Crystal record: ZrTiMoPd (F-43m)

ZrTiMoPd was modelled from ZrTiMoCu (F-43m) by replacing Cu by Pd.

Structure relaxed by r2SCAN in our DFT code. Relaxed separately: PBEsol (our DFT code).

Computing times, on virtual CPUs of a shared AMD EPYC server
Method | k-points | One run
r2SCAN (our DFT code) | 10×10×10 | 25 s on 1 CPU
PBEsol (our DFT code) | 10×10×10 | 17 s on 1 CPU
MS-PBEl (VASP) | 10×10×10 | not given
r2SCAN+D3(BJ)-ATM (our DFT code) | 10×10×10 | 18 s on 1 CPU
HSE06 (our DFT code) | 8×8×8 | 40 s on 4 CPUs
HISS (our DFT code) | 8×8×8 | 34 s on 4 CPUs
One run is the wall time to compute the 4-atom cell from scratch, at fixed geometry with those k-points, plus any analysis of its bands, orbitals and charges, which differs between methods.

The plasma energy is the unscreened one, from the bands' slopes on the Fermi surface, which was sampled on a fine grid of its own, and not on the k-mesh. It is not the plasmon's energy, which is shifted by transitions between bands. Among metals that have been measured, Drude fits to optical data mostly come within 10% of such values for simple and noble metals. They are up to about 40% lower for transition metals and their compounds, and lower still for strongly correlated ones. The resistivity is only the part that phonons cause in a perfect, ordered crystal, by the Boltzmann equation with harmonic phonons and no thermal expansion. ABINIT's is scaled to our DFT code's PBEsol plasma energy. In tests, half of 74 compounds measured 1.1 to 2 times r2SCAN's value, or 1.2 to 2.1 times PBEsol's, in part from their defects. A quarter measured more, carbides often several times as much, and a few about a third less than was computed.

The crystal is cubic (F-43m). Its primitive cell in POSCAR format:
ZrTiMoPd
1.0
0 3.2315 3.2315
3.2315 0 3.2315
3.2315 3.2315 0
Ti Pd Zr Mo
1 1 1 1
Direct
0.5 0.5 0.5
0.25 0.25 0.25
0 0 0
0.75 0.75 0.75

Formation energy (eV/atom): r2SCAN gives −0.349, PBEsol gives −0.360
Volume per atom (Å³): r2SCAN gives 16.87, PBEsol gives 16.45
Resistivity from phonons at 300 K (mean over directions), in μΩ cm: r2SCAN gives 12.4, PBEsol gives 12.3
Drude plasma energy (mean over directions), in eV: r2SCAN gives 3.35, PBEsol gives 3.61

It has no band gap in r2SCAN. It has none in HSE06 or HISS either. The force field EAM disagrees on the volume per atom, giving 18.06 Å³.

At 0 K, r2SCAN finds no imaginary vibration in a supercell of 256 atoms.